Computed properties of Ag2PtZn (P4/mmm)

Ag2PtZn was derived from Li2PtZn (P4/mmm; itself made from AuCd by substitution) by replacing Li by Ag.

Method
VASP relaxed the cell in PBEsol, with PBE PAW potentials (Zn, Ag, Pt), a 520 eV cutoff, Gaussian smearing of 0.1 eV. A copy was also relaxed with the machine-learned potential SevenNet-l3i5.

Computing times, on virtual CPUs of a shared server
Method | k-points | One run
PBEsol (VASP) | 11×11×7 | 58 s on 1 CPU
SevenNet-l3i5 | n/a | under 1 s on 1 CPU
One run is the wall time to compute the 4-atom cell from scratch, at fixed geometry with those k-points, plus any analysis of its bands, orbitals and charges, which differs between methods.

A machine-learned potential finds that this structure, once disturbed, distorts and gains at least 69 meV per atom. The density of states is a broadened average over interpolated bands, and can be 20% or more from the value at the Fermi level itself. In a related crystal, the mean Fermi velocity still moved on a denser k-mesh. The Fermi velocity is from interpolated bands, which at times puts it 10 to 20% too low.

Structure
The crystal is tetragonal (P4/mmm). Its primitive cell in POSCAR format:
Ag2PtZn
1.0
3.2953 0 0
0 3.2953 0
0 0 5.7125
Ag Zn Pt
2 1 1
Direct
0 0 0.7418
0 0 0.2582
0.5 0.5 0.5
0.5 0.5 0

Properties
Property | Method and value
Formation energy (eV/atom) | PBEsol gives −0.003, SevenNet-l3i5 gives 0.027
Volume per atom (Å³) | PBEsol gives 15.51, SevenNet-l3i5 gives 16.82
Density of states at E_F (states/eV per atom) | PBEsol gives 0.33
Mean Fermi velocity (10⁵ m/s) | PBEsol gives 7.9

It has no band gap in PBEsol, and the states at the Fermi level are mainly Pt d and Ag d.

Stability
At 0 K, SevenNet-l3i5 finds it unstable against strain.